Relaxed structures: CsRbBi2O5

In CsRbBi2O5, every Bi atom was replaced by P, As or Sb. Each began in the structure of CsRbBi2O5, and the atoms and the lattice relaxed within its symmetry.

CsRbSb2O5 (P1), held on the lattice of CsRbBi2O5, relaxed in PBEsol (VASP):
9
Lattice="5.8724 0.0903 0.0494 2.8867 6.0212 0.55 2.5358 2.0622 6.0143" pbc="T T T"
Cs 2.916 2.398 1.904
O 7.406 5.558 2.928
O 4.343 6.135 3.316
Sb 5.576 4.622 3.887
Sb 8.496 5.964 4.508
O 3.794 4.487 5.227
O 8.435 7.68 5.267
O 6.727 5.269 5.414
Rb 5.61 7.984 6.448
